Relaxed structures: CsRbZrF6

In CsRbZrF6, a fraction x of the Cs atoms was replaced by K. Every composition used one cell of 18 atoms with 2 of these sites, and the atoms and the lattice relaxed.

CsRbZrF6 (P-3m1), relaxed in vdW-DF (SIESTA):
{"group": "P-3m1", "cell": {"a": 6.443, "c": 10.078}, "sites": [["Cs", "2d", "1/3", "2/3", 0.849], ["F", "6i", 0.1534, 0.3067, 0.1129], ["F", "6i", 0.1545, 0.3091, 0.6105], ["Rb", "2d", "1/3", "2/3", 0.3491], ["Zr", "1a", 0, 0, 0], ["Zr", "1b", 0, 0, 0.5]]}

CsKRb2Zr2F12 (P3m1), relaxed in PBEsol (VASP):
{"group": "P3m1", "cell": {"a": 6.14, "c": 9.625}, "sites": [["Cs", "1c", "2/3", "1/3", 0.1497], ["F", "3d", 0.1581, 0.3161, 0.1092], ["F", "3d", 0.1602, 0.3205, 0.6229], ["F", "3d", 0.3146, 0.1573, 0.3945], ["F", "3d", 0.3168, 0.1584, 0.8788], ["K", "1b", "1/3", "2/3", 0.8349], ["Rb", "1b", "1/3", "2/3", 0.3434], ["Rb", "1c", "2/3", "1/3", 0.6524], ["Zr", "1a", 0, 0, 0.5108], ["Zr", "1a", 0, 0, 0.9931]]}

CsKRb2Zr2F12 (P3m1), relaxed in vdW-DF (SIESTA):
{"group": "P3m1", "cell": {"a": 6.323, "c": 9.952}, "sites": [["Cs", "1c", "2/3", "1/3", 0.1503], ["F", "3d", 0.1568, 0.3135, 0.1059], ["F", "3d", 0.1588, 0.3175, 0.6205], ["F", "3d", 0.3108, 0.1554, 0.3955], ["F", "3d", 0.3133, 0.1566, 0.8795], ["K", "1b", "1/3", "2/3", 0.8418], ["Rb", "1b", "1/3", "2/3", 0.3489], ["Rb", "1c", "2/3", "1/3", 0.6519], ["Zr", "1a", 0, 0, 0.5106], ["Zr", "1a", 0, 0, 0.9921]]}

KRbZrF6 (P-3m1), relaxed in PBEsol (VASP):
{"group": "P-3m1", "cell": {"a": 6.039, "c": 9.41}, "sites": [["F", "6i", 0.1611, 0.3222, 0.6173], ["F", "6i", 0.1615, 0.3231, 0.1162], ["K", "2d", "1/3", "2/3", 0.8432], ["Rb", "2d", "1/3", "2/3", 0.3481], ["Zr", "1a", 0, 0, 0], ["Zr", "1b", 0, 0, 0.5]]}

KRbZrF6 (P-3m1), relaxed in vdW-DF (SIESTA):
{"group": "P-3m1", "cell": {"a": 6.21, "c": 9.741}, "sites": [["F", "6i", 0.1594, 0.3187, 0.6159], ["F", "6i", 0.1602, 0.3203, 0.114], ["K", "2d", "1/3", "2/3", 0.8467], ["Rb", "2d", "1/3", "2/3", 0.3487], ["Zr", "1a", 0, 0, 0], ["Zr", "1b", 0, 0, 0.5]]}
